Relaxed structures: In2AsSb

In In2AsSb, every As atom was replaced by N or P. Each began in the structure of In2AsSb, and the atoms and the lattice relaxed within its symmetry.

In2NSb (R-3m), relaxed in PBE (VASP):
{"group": "R-3m", "cell": {"a": 3.405, "c": 24.871}, "sites": [["In", "6c", 0, 0, 0.2217], ["N", "3b", 0, 0, 0.5], ["Sb", "3a", 0, 0, 0]]}

In2PSb (R-3m), held on the lattice of In2AsSb, relaxed in PBE (VASP):
{"group": "R-3m", "cell": {"a": 4.123, "c": 21.511}, "sites": [["In", "6c", 0, 0, 0.2372], ["P", "3b", 0, 0, 0.5], ["Sb", "3a", 0, 0, 0]]}
